Crystal record: Ga2B3P5 (Imm2)

Ga2B3P5 was derived from Ga2Al3P5 (Imm2; itself made from AlP by substitution) by replacing Al by B.

Method
We optimised the atoms and lattice with plane-wave PBEsol in VASP, keeping the symmetry. We then ran the hybrid HSE06@PBE (GPAW) and TPSS (VASP) on the result. For comparison we relaxed it with the machine-learned potential MACE-MPA-0.

Computing times, on virtual CPUs of a shared server
Method | k-points | One run
PBEsol (VASP) | 6×6×6 | not given
TPSS (VASP) | 6×6×6 | not given
HSE06@PBE (GPAW) | 3×3×3 | 2 min on 2 CPUs
MACE-MPA-0 | n/a | under 1 s on 1 CPU
One run is the wall time to compute the 10-atom cell from scratch, at fixed geometry with those k-points, plus any analysis of its bands, orbitals and charges, which differs between methods.

The HSE06@PBE k-mesh misses a band edge, which was reached by a step of 0.41 eV along the PBEsol bands. The formation energy's elemental references include orthorhombic P.

Structure
The crystal is orthorhombic (Imm2). Its primitive cell in extended XYZ format, in Å:
10
Lattice="3.4148 0 0 0 0 4.9701 1.7074 -8.5729 2.4851" pbc="T T T"
B 3.415 -3.466 4.942
B 0 0 0.022
B 1.707 -5.107 2.457
P 1.707 -3.665 1.08
P 3.415 -1.716 3.985
P 1.707 0 1.088
P 1.707 -6.857 6.47
P 3.415 -4.908 3.565
Ga 1.707 -1.818 2.485
Ga 3.415 -6.755 4.97

Ga has 4 P at 2.28 to 2.32 Å; B has 4 P at 1.99 to 2.05 Å.

Properties
Property | Method and value
Band gap (eV) | PBEsol gives 0.28, HSE06@PBE gives 1.12, TPSS gives 0.42
Formation energy (eV/atom) | PBEsol gives −0.251, MACE-MPA-0 gives −0.192
Volume per atom (Å³) | PBEsol gives 14.55, MACE-MPA-0 gives 14.61
Bulk modulus (GPa) | MACE-MPA-0 gives 102

Stability
At 0 K, MACE-MPA-0 finds no imaginary vibration in a supercell of 80 atoms.